Monoclinic NiPdGe2Co4O8 from first principles

NiPdGe2Co4O8 was modelled from PdPtCo2O4 (P2/m; itself made from PtCoO2 by substitution) by replacing 50% of the Pd by Ni in an ordered pattern, then replacing Pt by Ge.

How was it computed?
We optimised the atoms and lattice with plane-wave PBE in VASP, keeping the symmetry. For comparison we relaxed it with the machine-learned potential MACE-MPA-0.

Computing times, on virtual CPUs of a shared server
Method | k-points | One run
PBE (VASP) | 6×6×6 | 4.5 min on 16 CPUs
MACE-MPA-0 | n/a | under 1 s on 1 CPU
One run is the wall time to compute the 16-atom cell from scratch, at fixed geometry with those k-points, plus any analysis of its bands, orbitals and charges, which differs between methods.

The density of states is a broadened average over interpolated bands, and can be 20% or more from the value at the Fermi level itself. PBE often misses the gap of magnetic compounds like this one. The spins were started parallel, and another order may lie lower.

What does the calculation predict?
Property | Method and value
Formation energy (eV/atom) | PBE gives −0.930
Spin moment per atom (μB) | PBE gives 0.03
Volume per atom (Å³) | PBE gives 10.44, MACE-MPA-0 gives 11.02
Bulk modulus (GPa) | MACE-MPA-0 gives 154
Density of states within 0.4 eV of E_F (states/eV per atom) | PBE gives 0.29

It has no band gap in PBE.

What is known of its stability?
At 0 K, MACE-MPA-0 finds it unstable, with imaginary vibration at the zone centre (down to 114i cm⁻¹).

Where are the atoms?
Monoclinic, C2/m (No. 12), with a = 9.696 Å, b = 5.702 Å, c = 6.860 Å, β = 118.3°
O 8j (0.364, 0.249, 0.341), 4i (0.114, 0, 0.340), 4i (0.608, 0, 0.324)
Co 4f (1/4, 1/4, 1/2), 2c (0, 0, 1/2), 2d (0, 1/2, 1/2)
Ni 2b (0, 1/2, 0)
Pd 2a (0, 0, 0)
Ge 4e (1/4, 1/4, 0)